Relaxed structures: Hf2SiGeO8

In Hf2SiGeO8, every Hf atom was replaced by Ti, Zr or Sn. Each began in the structure of Hf2SiGeO8, and the atoms and the lattice relaxed within its symmetry.

Hf2SiGeO8 (I-4m2), relaxed in HSE06 (our DFT code):
{"group": "I-4m2", "cell": {"a": 6.64, "c": 6.1}, "sites": [["Ge", "2b", 0, 0, 0.5], ["Hf", "2a", 0, 0, 0], ["Hf", "2c", 0, 0.5, 0.25], ["O", "8i", 0, 0.1885, 0.3042], ["O", "8i", 0, 0.3173, 0.9284], ["Si", "2d", 0, 0.5, 0.75]]}

Hf2SiGeO8 (I-4m2), relaxed in rVV10 (VASP):
{"group": "I-4m2", "cell": {"a": 6.68, "c": 6.198}, "sites": [["Ge", "2b", 0, 0, 0.5], ["Hf", "2a", 0, 0, 0], ["Hf", "2c", 0, 0.5, 0.25], ["O", "8i", 0, 0.1897, 0.3022], ["O", "8i", 0, 0.3165, 0.9286], ["Si", "2d", 0, 0.5, 0.75]]}

Hf2SiGeO8 (I-4m2), relaxed in r2SCAN-L (VASP):
{"group": "I-4m2", "cell": {"a": 6.62, "c": 6.118}, "sites": [["Ge", "2b", 0, 0, 0.5], ["Hf", "2a", 0, 0, 0], ["Hf", "2c", 0, 0.5, 0.25], ["O", "8i", 0, 0.1893, 0.3024], ["O", "8i", 0, 0.3166, 0.929], ["Si", "2d", 0, 0.5, 0.75]]}

Hf2SiGeO8 (I-4m2), relaxed in HISS (our DFT code):
{"group": "I-4m2", "cell": {"a": 6.612, "c": 6.081}, "sites": [["Ge", "2b", 0, 0, 0.5], ["Hf", "2a", 0, 0, 0], ["Hf", "2c", 0, 0.5, 0.25], ["O", "8i", 0, 0.1885, 0.3054], ["O", "8i", 0, 0.3173, 0.9277], ["Si", "2d", 0, 0.5, 0.75]]}

Hf2SiGeO8 (I-4m2), relaxed in LDA (SIESTA):
{"group": "I-4m2", "cell": {"a": 6.557, "c": 6.076}, "sites": [["Ge", "2b", 0, 0, 0.5], ["Hf", "2a", 0, 0, 0], ["Hf", "2c", 0, 0.5, 0.25], ["O", "8i", 0, 0.1895, 0.2992], ["O", "8i", 0, 0.3162, 0.9314], ["Si", "2d", 0, 0.5, 0.75]]}

Ti2SiGeO8 (I-4m2), relaxed in rVV10 (VASP):
{"group": "I-4m2", "cell": {"a": 6.38, "c": 6.166}, "sites": [["Ge", "2b", 0, 0, 0.5], ["O", "8i", 0, 0.1962, 0.2994], ["O", "8i", 0, 0.3093, 0.9302], ["Si", "2d", 0, 0.5, 0.75], ["Ti", "2a", 0, 0, 0], ["Ti", "2c", 0, 0.5, 0.25]]}

Ti2SiGeO8 (I-4m2), relaxed in r2SCAN+D3(BJ)-ATM (our DFT code):
{"group": "I-4m2", "cell": {"a": 6.295, "c": 6.07}, "sites": [["Ge", "2b", 0, 0, 0.5], ["O", "8i", 0, 0.1964, 0.3018], ["O", "8i", 0, 0.3086, 0.9296], ["Si", "2d", 0, 0.5, 0.75], ["Ti", "2a", 0, 0, 0], ["Ti", "2c", 0, 0.5, 0.25]]}

Ti2SiGeO8 (I-4m2), relaxed in r2SCAN-L (VASP):
{"group": "I-4m2", "cell": {"a": 6.33, "c": 6.085}, "sites": [["Ge", "2b", 0, 0, 0.5], ["O", "8i", 0, 0.1954, 0.2993], ["O", "8i", 0, 0.3099, 0.931], ["Si", "2d", 0, 0.5, 0.75], ["Ti", "2a", 0, 0, 0], ["Ti", "2c", 0, 0.5, 0.25]]}

Ti2SiGeO8 (I-4m2), relaxed in HISS (our DFT code):
{"group": "I-4m2", "cell": {"a": 6.25, "c": 6.043}, "sites": [["Ge", "2b", 0, 0, 0.5], ["O", "8i", 0, 0.1968, 0.3026], ["O", "8i", 0, 0.3082, 0.9294], ["Si", "2d", 0, 0.5, 0.75], ["Ti", "2a", 0, 0, 0], ["Ti", "2c", 0, 0.5, 0.25]]}

Zr2SiGeO8 (I-4m2), relaxed in rVV10 (VASP):
{"group": "I-4m2", "cell": {"a": 6.732, "c": 6.222}, "sites": [["Ge", "2b", 0, 0, 0.5], ["O", "8i", 0, 0.1892, 0.3037], ["O", "8i", 0, 0.3171, 0.9271], ["Si", "2d", 0, 0.5, 0.75], ["Zr", "2a", 0, 0, 0], ["Zr", "2c", 0, 0.5, 0.25]]}

Zr2SiGeO8 (I-4m2), relaxed in r2SCAN+D3(BJ)-ATM (our DFT code):
{"group": "I-4m2", "cell": {"a": 6.661, "c": 6.122}, "sites": [["Ge", "2b", 0, 0, 0.5], ["O", "8i", 0, 0.1889, 0.3057], ["O", "8i", 0, 0.317, 0.9268], ["Si", "2d", 0, 0.5, 0.75], ["Zr", "2a", 0, 0, 0], ["Zr", "2c", 0, 0.5, 0.25]]}

Zr2SiGeO8 (I-4m2), relaxed in r2SCAN-L (VASP):
{"group": "I-4m2", "cell": {"a": 6.681, "c": 6.146}, "sites": [["Ge", "2b", 0, 0, 0.5], ["O", "8i", 0, 0.1888, 0.3042], ["O", "8i", 0, 0.3173, 0.9273], ["Si", "2d", 0, 0.5, 0.75], ["Zr", "2a", 0, 0, 0], ["Zr", "2c", 0, 0.5, 0.25]]}

Zr2SiGeO8 (I-4m2), relaxed in HISS (our DFT code):
{"group": "I-4m2", "cell": {"a": 6.637, "c": 6.09}, "sites": [["Ge", "2b", 0, 0, 0.5], ["O", "8i", 0, 0.1884, 0.3062], ["O", "8i", 0, 0.3175, 0.9269], ["Si", "2d", 0, 0.5, 0.75], ["Zr", "2a", 0, 0, 0], ["Zr", "2c", 0, 0.5, 0.25]]}

Sn2SiGeO8 (I-4m2), relaxed in rVV10 (VASP):
{"group": "I-4m2", "cell": {"a": 6.626, "c": 6.322}, "sites": [["Ge", "2b", 0, 0, 0.5], ["O", "8i", 0, 0.1896, 0.302], ["O", "8i", 0, 0.3162, 0.928], ["Si", "2d", 0, 0.5, 0.75], ["Sn", "2a", 0, 0, 0], ["Sn", "2c", 0, 0.5, 0.25]]}

Sn2SiGeO8 (I-4m2), relaxed in r2SCAN+D3(BJ)-ATM (our DFT code):
{"group": "I-4m2", "cell": {"a": 6.505, "c": 6.202}, "sites": [["Ge", "2b", 0, 0, 0.5], ["O", "8i", 0, 0.1905, 0.3039], ["O", "8i", 0, 0.3146, 0.9277], ["Si", "2d", 0, 0.5, 0.75], ["Sn", "2a", 0, 0, 0], ["Sn", "2c", 0, 0.5, 0.25]]}

Sn2SiGeO8 (I-4m2), relaxed in r2SCAN-L (VASP):
{"group": "I-4m2", "cell": {"a": 6.547, "c": 6.229}, "sites": [["Ge", "2b", 0, 0, 0.5], ["O", "8i", 0, 0.1898, 0.3023], ["O", "8i", 0, 0.3157, 0.9284], ["Si", "2d", 0, 0.5, 0.75], ["Sn", "2a", 0, 0, 0], ["Sn", "2c", 0, 0.5, 0.25]]}

Sn2SiGeO8 (I-4m2), relaxed in HISS (our DFT code):
{"group": "I-4m2", "cell": {"a": 6.451, "c": 6.178}, "sites": [["Ge", "2b", 0, 0, 0.5], ["O", "8i", 0, 0.1915, 0.3056], ["O", "8i", 0, 0.3135, 0.9265], ["Si", "2d", 0, 0.5, 0.75], ["Sn", "2a", 0, 0, 0], ["Sn", "2c", 0, 0.5, 0.25]]}

Sn2SiGeO8 (I-4m2), relaxed in LDA (SIESTA):
{"group": "I-4m2", "cell": {"a": 6.519, "c": 6.237}, "sites": [["Ge", "2b", 0, 0, 0.5], ["O", "8i", 0, 0.1893, 0.3005], ["O", "8i", 0, 0.316, 0.9296], ["Si", "2d", 0, 0.5, 0.75], ["Sn", "2a", 0, 0, 0], ["Sn", "2c", 0, 0.5, 0.25]]}

Ti2SiGeO8 (I-4m2), held on the lattice of Hf2SiGeO8, relaxed in HSE06 (our DFT code):
{"group": "I-4m2", "cell": {"a": 6.64, "c": 6.1}, "sites": [["Ge", "2b", 0, 0, 0.5], ["O", "8i", 0, 0.1889, 0.2957], ["O", "8i", 0, 0.3174, 0.9351], ["Si", "2d", 0, 0.5, 0.75], ["Ti", "2a", 0, 0, 0], ["Ti", "2c", 0, 0.5, 0.25]]}

Ti2SiGeO8 (I-4m2), held on the lattice of Hf2SiGeO8, relaxed in PBEsol (our DFT code):
{"group": "I-4m2", "cell": {"a": 6.633, "c": 6.105}, "sites": [["Ge", "2b", 0, 0, 0.5], ["O", "8i", 0, 0.1895, 0.294], ["O", "8i", 0, 0.3166, 0.9361], ["Si", "2d", 0, 0.5, 0.75], ["Ti", "2a", 0, 0, 0], ["Ti", "2c", 0, 0.5, 0.25]]}

Ti2SiGeO8 (I-4m2), held on the lattice of Hf2SiGeO8, relaxed in r2SCAN (our DFT code):
{"group": "I-4m2", "cell": {"a": 6.632, "c": 6.111}, "sites": [["Ge", "2b", 0, 0, 0.5], ["O", "8i", 0, 0.1902, 0.2971], ["O", "8i", 0, 0.3162, 0.9334], ["Si", "2d", 0, 0.5, 0.75], ["Ti", "2a", 0, 0, 0], ["Ti", "2c", 0, 0.5, 0.25]]}

Ti2SiGeO8 (I-4m2), held on the lattice of Hf2SiGeO8, relaxed in rVV10 (VASP):
{"group": "I-4m2", "cell": {"a": 6.68, "c": 6.198}, "sites": [["Ge", "2b", 0, 0, 0.5], ["O", "8i", 0, 0.1912, 0.295], ["O", "8i", 0, 0.3157, 0.9334], ["Si", "2d", 0, 0.5, 0.75], ["Ti", "2a", 0, 0, 0], ["Ti", "2c", 0, 0.5, 0.25]]}

Ti2SiGeO8 (I-4m2), held on the lattice of Hf2SiGeO8, relaxed in r2SCAN+D3(BJ)-ATM (our DFT code):
{"group": "I-4m2", "cell": {"a": 6.621, "c": 6.105}, "sites": [["Ge", "2b", 0, 0, 0.5], ["O", "8i", 0, 0.1904, 0.2972], ["O", "8i", 0, 0.3159, 0.9333], ["Si", "2d", 0, 0.5, 0.75], ["Ti", "2a", 0, 0, 0], ["Ti", "2c", 0, 0.5, 0.25]]}

Ti2SiGeO8 (I-4m2), held on the lattice of Hf2SiGeO8, relaxed in r2SCAN-L (VASP):
{"group": "I-4m2", "cell": {"a": 6.62, "c": 6.118}, "sites": [["Ge", "2b", 0, 0, 0.5], ["O", "8i", 0, 0.1905, 0.2954], ["O", "8i", 0, 0.3161, 0.934], ["Si", "2d", 0, 0.5, 0.75], ["Ti", "2a", 0, 0, 0], ["Ti", "2c", 0, 0.5, 0.25]]}

Ti2SiGeO8 (I-4m2), held on the lattice of Hf2SiGeO8, relaxed in HISS (our DFT code):
{"group": "I-4m2", "cell": {"a": 6.612, "c": 6.081}, "sites": [["Ge", "2b", 0, 0, 0.5], ["O", "8i", 0, 0.1892, 0.2972], ["O", "8i", 0, 0.317, 0.9343], ["Si", "2d", 0, 0.5, 0.75], ["Ti", "2a", 0, 0, 0], ["Ti", "2c", 0, 0.5, 0.25]]}
